Relaxed structures: BaCaTe2

In BaCaTe2, every Te atom was replaced by S or Se. Each began in the structure of BaCaTe2, and the atoms and the lattice relaxed within its symmetry.

BaCaTe2 (R-3m), relaxed in LDA (GPAW):
{"group": "R-3m", "cell": {"a": 4.627, "c": 22.726}, "sites": [["Ba", "3a", 0, 0, 0], ["Ca", "3b", 0, 0, 0.5], ["Te", "6c", 0, 0, 0.241]]}

BaCaTe2 (R-3m), relaxed in HSE06 (VASP):
{"group": "R-3m", "cell": {"a": 4.742, "c": 23.282}, "sites": [["Ba", "3a", 0, 0, 0], ["Ca", "3b", 0, 0, 0.5], ["Te", "6c", 0, 0, 0.2418]]}

BaCaTe2 (R-3m), relaxed in PBEsol+D3 (SIESTA):
{"group": "R-3m", "cell": {"a": 4.636, "c": 22.93}, "sites": [["Ba", "3a", 0, 0, 0], ["Ca", "3b", 0, 0, 0.5], ["Te", "6c", 0, 0, 0.2416]]}

BaCaS2 (R-3m), relaxed in LDA (GPAW):
{"group": "R-3m", "cell": {"a": 4.187, "c": 20.666}, "sites": [["Ba", "3a", 0, 0, 0], ["Ca", "3b", 0, 0, 0.5], ["S", "6c", 0, 0, 0.2404]]}

BaCaS2 (R-3m), relaxed in PBEsol+D3 (SIESTA):
{"group": "R-3m", "cell": {"a": 4.205, "c": 20.764}, "sites": [["Ba", "3a", 0, 0, 0], ["Ca", "3b", 0, 0, 0.5], ["S", "6c", 0, 0, 0.2405]]}

BaCaSe2 (R-3m), relaxed in LDA (GPAW):
{"group": "R-3m", "cell": {"a": 4.346, "c": 21.384}, "sites": [["Ba", "3a", 0, 0, 0], ["Ca", "3b", 0, 0, 0.5], ["Se", "6c", 0, 0, 0.2407]]}

BaCaSe2 (R-3m), relaxed in HSE06 (VASP):
{"group": "R-3m", "cell": {"a": 4.441, "c": 21.847}, "sites": [["Ba", "3a", 0, 0, 0], ["Ca", "3b", 0, 0, 0.5], ["Se", "6c", 0, 0, 0.2416]]}

BaCaSe2 (R-3m), relaxed in PBEsol+D3 (SIESTA):
{"group": "R-3m", "cell": {"a": 4.361, "c": 21.515}, "sites": [["Ba", "3a", 0, 0, 0], ["Ca", "3b", 0, 0, 0.5], ["Se", "6c", 0, 0, 0.2409]]}

BaCaSe2 (R-3m), held on the lattice of BaCaTe2, relaxed in r2SCAN (VASP):
{"group": "R-3m", "cell": {"a": 4.75, "c": 23.358}, "sites": [["Ba", "3a", 0, 0, 0], ["Ca", "3b", 0, 0, 0.5], ["Se", "6c", 0, 0, 0.2427]]}

BaCaSe2 (R-3m), held on the lattice of BaCaTe2, relaxed in PBEsol (Quantum ESPRESSO):
{"group": "R-3m", "cell": {"a": 4.678, "c": 22.968}, "sites": [["Ba", "3a", 0, 0, 0], ["Ca", "3b", 0, 0, 0.5], ["Se", "6c", 0, 0, 0.2425]]}

BaCaSe2 (R-3m), held on the lattice of BaCaTe2, relaxed in LDA (GPAW):
{"group": "R-3m", "cell": {"a": 4.628, "c": 22.73}, "sites": [["Ba", "3a", 0, 0, 0], ["Ca", "3b", 0, 0, 0.5], ["Se", "6c", 0, 0, 0.2421]]}

BaCaSe2 (R-3m), held on the lattice of BaCaTe2, relaxed in HSE06 (VASP):
{"group": "R-3m", "cell": {"a": 4.743, "c": 23.273}, "sites": [["Ba", "3a", 0, 0, 0], ["Ca", "3b", 0, 0, 0.5], ["Se", "6c", 0, 0, 0.2429]]}

BaCaSe2 (R-3m), held on the lattice of BaCaTe2, relaxed in PBEsol+D3 (SIESTA):
{"group": "R-3m", "cell": {"a": 4.636, "c": 22.93}, "sites": [["Ba", "3a", 0, 0, 0], ["Ca", "3b", 0, 0, 0.5], ["Se", "6c", 0, 0, 0.2421]]}
